Fe2Co7Ni3 (Cm)

The starting structure is that of Co (P6_3/mmc), with 1/4 of the Co replaced by Ni and 1/6 of the Co replaced by Fe in one ordered arrangement.

How was it computed?
We optimised the atoms and lattice with plane-wave PBEsol, keeping the symmetry. We then ran the hybrid HSE06 on the result. For comparison we relaxed it with the machine-learned potential SevenNet-0.

Computing times, on virtual CPUs of a shared AMD EPYC server
Method | k-points | One run
PBEsol | 13×13×4 | 2.6 min on 6 CPUs
r2SCAN | 13×13×4 | 2.6 min on 4 CPUs
HSE06 | 12×12×4 | 5.6 min on 16 CPUs
HSE12s | 12×12×4 | 7.3 min on 16 CPUs
SevenNet-0 | n/a | under 1 s on 1 CPU
One run is the wall time to compute the 12-atom cell from scratch, at fixed geometry with those k-points, plus any analysis of its bands, orbitals and charges, which differs between methods.

HSE06 tends to make a metal's bands too wide and its moments too large, so a GGA is often nearer to measurement. The spins were started parallel, and another order may lie lower.

Where are the atoms?
data_Fe2Co7Ni3
_symmetry_space_group_name_H-M 'Cm'
_symmetry_Int_Tables_number 8
_cell_length_a 12.847
_cell_length_b 2.455
_cell_length_c 8.013
_cell_angle_alpha 90
_cell_angle_beta 90.13
_cell_angle_gamma 90
loop_
_atom_site_label
_atom_site_fract_x
_atom_site_fract_y
_atom_site_fract_z
Fe1 0.0004 0 0.9993
Fe2 0.6668 0 0.4991
Co1 0.8887 0 0.7499
Co2 0.9976 0 0.4985
Co3 0.4431 0 0.252
Co4 0.3324 0 0.0005
Co5 0.2233 0 0.752
Co6 0.3349 0 0.5017
Co7 0.7782 0 0.2495
Ni1 0.668 0 0.9985
Ni2 0.5559 0 0.7488
Ni3 0.1106 0 0.2501

What does the calculation predict?
Formation energy (eV/atom): PBEsol gives 0.005, SevenNet-0 gives 0.001
Spin moment per atom (μB): PBEsol gives 1.52, HSE06 gives 1.82
Volume per atom (Å³): PBEsol gives 10.53, SevenNet-0 gives 11.03
Bulk modulus (GPa): SevenNet-0 gives 162

It has no band gap in PBEsol, and the states at the Fermi level are mainly Co d and Ni d. It has none in HSE06 or HSE12s either.

What is known of its stability?
At 0 K, SevenNet-0 finds no imaginary vibration in a supercell of 48 atoms.